Relaxed structures: Mn2FeNi9

In Mn2FeNi9, every Ni atom was replaced by Co, Pd or Pt. Each began in the structure of Mn2FeNi9, and the atoms and the lattice relaxed within its symmetry.

Mn2FePd9 (P4/mmm), held on the lattice of Mn2FeNi9, spin-polarized, relaxed in PBE (Quantum ESPRESSO):
{"group": "P4/mmm", "cell": {"a": 3.56, "c": 10.683}, "sites": [["Fe", "1b", 0, 0, 0.5], ["Mn", "2g", 0, 0, 0.1666], ["Pd", "1d", 0.5, 0.5, 0.5], ["Pd", "2f", 0, 0.5, 0], ["Pd", "2h", 0.5, 0.5, 0.1673], ["Pd", "4i", 0, 0.5, 0.3347]]}
